Relaxed structures: W3O8

The amount of Ta in W3O8 was varied, by putting it in place of one W atom (site 1 of 2) in cells of 44 and 22 atoms. In each cell the atoms and the lattice relaxed.

W3O8 (P2/c), relaxed in r2SCAN:
{"group": "P2/c", "cell": {"a": 5.046, "b": 5.744, "c": 10.469, "beta": 118.79}, "sites": [["O", "4g", 0.0253, 0.1004, 0.382], ["O", "4g", 0.0315, 0.3829, 0.6091], ["O", "4g", 0.4303, 0.1621, 0.8588], ["O", "4g", 0.4486, 0.3896, 0.3887], ["W", "2e", 0, 0.1327, 0.75], ["W", "4g", 0.2657, 0.3425, 0.5005]]}

W3O8 (P2/c), relaxed in PBEsol:
{"group": "P2/c", "cell": {"a": 5.07, "b": 5.731, "c": 10.446, "beta": 118.82}, "sites": [["O", "4g", 0.0304, 0.382, 0.6096], ["O", "4g", 0.033, 0.1021, 0.3835], ["O", "4g", 0.4281, 0.1631, 0.8571], ["O", "4g", 0.4502, 0.3896, 0.3888], ["W", "2e", 0, 0.1313, 0.75], ["W", "4g", 0.2691, 0.3464, 0.5039]]}

Ta substituting for W (site 1 of 2) in W3O8 (P2/c), 8.33% Ta, relaxed in r2SCAN:
{"group": "C2", "cell": {"a": 10.011, "b": 11.542, "c": 9.216, "beta": 90.4}, "sites": [["O", "4c", 0.0552, 0.9226, 0.6319], ["O", "4c", 0.0592, 0.4254, 0.631], ["O", "4c", 0.0852, 0.6811, 0.6423], ["O", "4c", 0.0862, 0.1819, 0.6391], ["O", "4c", 0.0866, 0.4581, 0.1126], ["O", "4c", 0.0897, 0.9564, 0.1087], ["O", "4c", 0.0922, 0.18, 0.1372], ["O", "4c", 0.0923, 0.6812, 0.1394], ["O", "4c", 0.1552, 0.0696, 0.3593], ["O", "4c", 0.1552, 0.5696, 0.3624], ["O", "4c", 0.1611, 0.7927, 0.3906], ["O", "4c", 0.1644, 0.2935, 0.3869], ["O", "4c", 0.1647, 0.5692, 0.8623], ["O", "4c", 0.1654, 0.0696, 0.8596], ["O", "4c", 0.196, 0.3265, 0.8679], ["O", "4c", 0.1967, 0.8257, 0.8703], ["Ta", "2b", 0, 0.3, 0.5], ["W", "2b", 0, 0.8068, 0.5], ["W", "4c", 0.0071, 0.0427, 0.2508], ["W", "4c", 0.0072, 0.5428, 0.2564], ["W", "4c", 0.2411, 0.7066, 0.2454], ["W", "4c", 0.2419, 0.2056, 0.2431], ["W", "4c", 0.2494, 0.4456, 0.9989]]}

Ta substituting for W (site 1 of 2) in W3O8 (P2/c), 8.33% Ta, relaxed in PBEsol:
{"group": "C2", "cell": {"a": 10.059, "b": 11.517, "c": 9.187, "beta": 90.67}, "sites": [["O", "4c", 0.0521, 0.9235, 0.633], ["O", "4c", 0.0565, 0.4264, 0.6334], ["O", "4c", 0.0847, 0.6824, 0.6416], ["O", "4c", 0.086, 0.1817, 0.6402], ["O", "4c", 0.0877, 0.4582, 0.11], ["O", "4c", 0.0897, 0.9568, 0.1078], ["O", "4c", 0.0911, 0.1796, 0.1371], ["O", "4c", 0.0913, 0.6808, 0.1388], ["O", "4c", 0.156, 0.57, 0.3618], ["O", "4c", 0.156, 0.0701, 0.3595], ["O", "4c", 0.1607, 0.7924, 0.392], ["O", "4c", 0.1644, 0.2935, 0.3895], ["O", "4c", 0.165, 0.5689, 0.8627], ["O", "4c", 0.1666, 0.0689, 0.8607], ["O", "4c", 0.1992, 0.3256, 0.8667], ["O", "4c", 0.2, 0.8246, 0.8685], ["Ta", "2b", 0, 0.3037, 0.5], ["W", "2b", 0, 0.8066, 0.5], ["W", "4c", 0.0066, 0.0445, 0.248], ["W", "4c", 0.0076, 0.5453, 0.2514], ["W", "4c", 0.2408, 0.2032, 0.2473], ["W", "4c", 0.2409, 0.7046, 0.2488], ["W", "4c", 0.25, 0.444, 0.9995]]}

Ta substituting for W (site 1 of 2) in W3O8 (P2/c), 16.7% Ta, relaxed in r2SCAN:
{"group": "P2", "cell": {"a": 4.989, "b": 5.788, "c": 9.253, "beta": 90.74}, "sites": [["O", "2e", 0.1044, 0.9036, 0.1306], ["O", "2e", 0.1672, 0.3907, 0.1385], ["O", "2e", 0.1711, 0.8349, 0.6128], ["O", "2e", 0.1905, 0.39, 0.6394], ["O", "2e", 0.3187, 0.6099, 0.8621], ["O", "2e", 0.3256, 0.1653, 0.888], ["O", "2e", 0.329, 0.6123, 0.3587], ["O", "2e", 0.3817, 0.0981, 0.3685], ["Ta", "1d", 0.5, 0.8514, 0.5], ["W", "1a", 0, 0.1462, 0], ["W", "2e", 0.0178, 0.6645, 0.7583], ["W", "2e", 0.486, 0.332, 0.7456]]}

Ta substituting for W (site 1 of 2) in W3O8 (P2/c), 16.7% Ta, relaxed in PBEsol:
{"group": "P2", "cell": {"a": 5.005, "b": 5.78, "c": 9.226, "beta": 90.96}, "sites": [["O", "2e", 0.0996, 0.9012, 0.1316], ["O", "2e", 0.1669, 0.3907, 0.1369], ["O", "2e", 0.1713, 0.8353, 0.6111], ["O", "2e", 0.188, 0.3908, 0.6404], ["O", "2e", 0.3212, 0.6095, 0.8625], ["O", "2e", 0.3238, 0.1659, 0.8898], ["O", "2e", 0.3295, 0.6122, 0.3586], ["O", "2e", 0.3864, 0.0999, 0.3666], ["Ta", "1d", 0.5, 0.8551, 0.5], ["W", "1a", 0, 0.1417, 0], ["W", "2e", 0.0196, 0.6601, 0.7551], ["W", "2e", 0.4869, 0.3361, 0.7491]]}
